Computed properties of ZrHf4Al2C3 (R3m)

ZrHf4Al2C3 was built from ZrTi4Al2C3 (R3m; itself made from Ti5Al2C3 by substitution) by replacing Ti by Hf.

PBEsol: plane-wave DFT (VASP), gave the structure
PET-OMat-S: machine-learned potential, relaxed for itself

Computing times, on virtual CPUs of a shared server
Method | k-points | One run
PBEsol (VASP) | 11×11×11 | 3.1 min on 8 CPUs
PET-OMat-S | n/a | under 1 s on 1 CPU
One run is the wall time to compute the 10-atom cell from scratch, at fixed geometry with those k-points, plus any analysis of its bands, orbitals and charges, which differs between methods.

The density of states is a broadened average over interpolated bands, and can be 20% or more from the value at the Fermi level itself. The formation energy's elemental references include diamond-cubic C.

Formation energy (eV/atom): PBEsol gives −0.811, PET-OMat-S gives −0.794
Volume per atom (Å³): PBEsol gives 15.63, PET-OMat-S gives 16.05
Bulk modulus (GPa): PET-OMat-S gives 145
Density of states at E_F (states/eV per atom): PBEsol gives 0.25

It has no band gap in PBEsol, and the states at the Fermi level are mainly Hf d and Zr d.

At 0 K, PET-OMat-S finds no imaginary vibration in a supercell of 40 atoms.

data_ZrHf4Al2C3
_symmetry_space_group_name_H-M 'R3m'
_symmetry_Int_Tables_number 160
_cell_length_a 3.262
_cell_length_b 3.262
_cell_length_c 50.878
_cell_angle_alpha 90
_cell_angle_beta 90
_cell_angle_gamma 120
loop_
_atom_site_label
_atom_site_fract_x
_atom_site_fract_y
_atom_site_fract_z
C1 0 0 0.8607
C2 0 0 0.1403
C3 0 0 0.9997
Al1 0 0 0.5964
Al2 0 0 0.4032
Hf1 0 0 0.5003
Hf2 0 0 0.6906
Hf3 0 0 0.3087
Hf4 0 0 0.2169
Zr1 0 0 0.7832